Relaxed structures: Si4GeSn3

One point defect at a time was put into Si4GeSn3: Si vacancy (site 2 of 3); Ge vacancy. The perfect cell has 32 atoms. Its lattice was held, and the atoms relaxed.

A neutral Si vacancy (site 2 of 3) in Si4GeSn3 (P2), 32-atom cell, relaxed in r2SCAN:
{"group": "C2", "cell": {"a": 16.558, "b": 11.844, "c": 11.733, "beta": 134.76}, "sites": [["Ge", "4c", 0.2421, 0.2577, 0.4903], ["Ge", "4c", 0.2468, 0.7595, 0.0096], ["Si", "2a", 0, 0.7601, 0], ["Si", "2b", 0, 0.2608, 0.5], ["Si", "2b", 0, 0.7652, 0.5], ["Si", "4c", 0.0002, 0.487, 0.2622], ["Si", "4c", 0.0015, 0.9886, 0.2538], ["Si", "4c", 0.1058, 0.3528, 0.9537], ["Si", "4c", 0.1125, 0.8747, 0.9856], ["Si", "4c", 0.1238, 0.87, 0.4942], ["Si", "4c", 0.1258, 0.3764, 0.5028], ["Sn", "4c", 0.074, 0.1595, 0.1975], ["Sn", "4c", 0.1184, 0.6241, 0.2502], ["Sn", "4c", 0.1242, 0.6335, 0.7493], ["Sn", "4c", 0.126, 0.1192, 0.746], ["Sn", "4c", 0.2294, 0.0048, 0.2357], ["Sn", "4c", 0.2302, 0.468, 0.2264]]}

A neutral Si vacancy (site 2 of 3) in Si4GeSn3 (P2), 32-atom cell, relaxed in PBE:
{"group": "C2", "cell": {"a": 16.703, "b": 11.954, "c": 11.83, "beta": 134.73}, "sites": [["Ge", "4c", 0.2412, 0.2575, 0.4871], ["Ge", "4c", 0.2467, 0.7603, 0.0087], ["Si", "2a", 0, 0.7597, 0], ["Si", "2b", 0, 0.2607, 0.5], ["Si", "2b", 0, 0.7661, 0.5], ["Si", "4c", 0.0009, 0.4864, 0.7391], ["Si", "4c", 0.0022, 0.9879, 0.2521], ["Si", "4c", 0.1065, 0.3539, 0.9557], ["Si", "4c", 0.1123, 0.8743, 0.9863], ["Si", "4c", 0.1228, 0.8706, 0.4929], ["Si", "4c", 0.1238, 0.375, 0.4998], ["Sn", "4c", 0.0707, 0.1609, 0.1898], ["Sn", "4c", 0.1186, 0.6241, 0.2512], ["Sn", "4c", 0.1244, 0.1199, 0.746], ["Sn", "4c", 0.1244, 0.6332, 0.7484], ["Sn", "4c", 0.2301, 0.0026, 0.2391], ["Sn", "4c", 0.2318, 0.4689, 0.2277]]}

A neutral Ge vacancy in Si4GeSn3 (P2), 32-atom cell, relaxed in r2SCAN:
{"group": "C2", "cell": {"a": 16.558, "b": 11.844, "c": 11.733, "beta": 134.76}, "sites": [["Ge", "2a", 0, 0.5098, 0], ["Ge", "2b", 0, 0.013, 0.5], ["Ge", "2b", 0, 0.5106, 0.5], ["Si", "4c", 0.1244, 0.6287, 0.494], ["Si", "4c", 0.1302, 0.6255, 0.015], ["Si", "4c", 0.1321, 0.1195, 0.5056], ["Si", "4c", 0.1539, 0.0987, 0.0491], ["Si", "4c", 0.237, 0.5099, 0.9897], ["Si", "4c", 0.2386, 0.7363, 0.7375], ["Si", "4c", 0.2458, 0.2391, 0.7445], ["Si", "4c", 0.2485, 0.5104, 0.5044], ["Sn", "4c", 0.0036, 0.2156, 0.7756], ["Sn", "4c", 0.0049, 0.7581, 0.2317], ["Sn", "4c", 0.121, 0.3681, 0.7515], ["Sn", "4c", 0.1293, 0.8828, 0.756], ["Sn", "4c", 0.1321, 0.9116, 0.2113], ["Sn", "4c", 0.1333, 0.3737, 0.2542]]}

A neutral Ge vacancy in Si4GeSn3 (P2), 32-atom cell, relaxed in PBE:
{"group": "C2", "cell": {"a": 16.703, "b": 11.954, "c": 11.83, "beta": 134.73}, "sites": [["Ge", "2a", 0, 0.5098, 0], ["Ge", "2b", 0, 0.014, 0.5], ["Ge", "2b", 0, 0.5107, 0.5], ["Si", "4c", 0.1262, 0.6274, 0.4968], ["Si", "4c", 0.1303, 0.6252, 0.0147], ["Si", "4c", 0.1333, 0.1202, 0.507], ["Si", "4c", 0.1529, 0.0995, 0.0467], ["Si", "4c", 0.2378, 0.5104, 0.9905], ["Si", "4c", 0.2393, 0.7354, 0.7388], ["Si", "4c", 0.2481, 0.2388, 0.7463], ["Si", "4c", 0.249, 0.0103, 0.492], ["Sn", "4c", 0.0037, 0.2162, 0.7742], ["Sn", "4c", 0.0064, 0.7558, 0.2343], ["Sn", "4c", 0.1228, 0.3687, 0.7521], ["Sn", "4c", 0.1272, 0.9128, 0.2036], ["Sn", "4c", 0.1291, 0.8825, 0.7559], ["Sn", "4c", 0.1345, 0.374, 0.2563]]}
